Relaxed structures: La2O3

Biaxial strain was applied to La2O3 in the (11-20) plane. Positive strain is tensile. The atoms and the rest of the lattice relaxed, so that the only stress is the imposed one.

La2O3 (P-3m1), -2% biaxial strain in the (11-20) plane, relaxed in PBEsol (VASP):
{"group": "C2/m", "cell": {"a": 6.628, "b": 3.986, "c": 5.915, "beta": 90.0}, "sites": [["La", "4i", 0.1711, 0.5, 0.7566], ["O", "2a", 0, 0, 0], ["O", "4i", 0.1689, 0.5, 0.3519]]}

La2O3 (P-3m1), -2% biaxial strain in the (11-20) plane, relaxed in LDA (CP2K):
{"group": "C2/m", "cell": {"a": 6.619, "b": 3.978, "c": 5.888, "beta": 90.0}, "sites": [["La", "4i", 0.1709, 0.5, 0.7568], ["O", "2a", 0, 0, 0], ["O", "4i", 0.169, 0.5, 0.3517]]}

La2O3 (P-3m1), -1% biaxial strain in the (11-20) plane, relaxed in PBEsol (VASP):
{"group": "C2/m", "cell": {"a": 6.695, "b": 3.945, "c": 5.976, "beta": 90.0}, "sites": [["La", "4i", 0.1689, 0.5, 0.7557], ["O", "2a", 0, 0, 0], ["O", "4i", 0.1677, 0.5, 0.353]]}

La2O3 (P-3m1), +1% biaxial strain in the (11-20) plane, relaxed in PBEsol (VASP):
{"group": "C2/m", "cell": {"a": 6.83, "b": 3.866, "c": 6.096, "beta": 90.0}, "sites": [["La", "4i", 0.1644, 0, 0.7536], ["O", "2b", 0, 0.5, 0], ["O", "4i", 0.1657, 0, 0.3548]]}

La2O3 (P-3m1), +1% biaxial strain in the (11-20) plane, relaxed in LDA (CP2K):
{"group": "C2/m", "cell": {"a": 6.821, "b": 3.858, "c": 6.069, "beta": 90.0}, "sites": [["La", "4i", 0.1643, 0, 0.7539], ["O", "2b", 0, 0.5, 0], ["O", "4i", 0.1657, 0, 0.355]]}

La2O3 (P-3m1), +2% biaxial strain in the (11-20) plane, relaxed in PBEsol (VASP):
{"group": "C2/m", "cell": {"a": 6.898, "b": 3.829, "c": 6.157, "beta": 90.0}, "sites": [["La", "4i", 0.1621, 0, 0.7526], ["O", "2b", 0, 0.5, 0], ["O", "4i", 0.165, 0, 0.3556]]}

La2O3 (P-3m1), +2% biaxial strain in the (11-20) plane, relaxed in LDA (CP2K):
{"group": "C2/m", "cell": {"a": 6.889, "b": 3.821, "c": 6.129, "beta": 90.0}, "sites": [["La", "4i", 0.1621, 0, 0.7528], ["O", "2b", 0, 0.5, 0], ["O", "4i", 0.1648, 0, 0.3559]]}

La2O3 (P-3m1), +2% biaxial strain in the (11-20) plane, other dimensions held, relaxed in PBEsol (VASP):
{"group": "C2/m", "cell": {"a": 6.898, "b": 3.905, "c": 6.157, "beta": 90.0}, "sites": [["La", "4i", 0.1642, 0, 0.7518], ["O", "2b", 0, 0.5, 0], ["O", "4i", 0.1659, 0, 0.3553]]}

La2O3 (P-3m1), +2% biaxial strain in the (11-20) plane, other dimensions held, relaxed in LDA (CP2K):
{"group": "C2/m", "cell": {"a": 6.889, "b": 3.899, "c": 6.129, "beta": 90.0}, "sites": [["La", "4i", 0.1643, 0, 0.752], ["O", "2b", 0, 0.5, 0], ["O", "4i", 0.1659, 0, 0.3554]]}
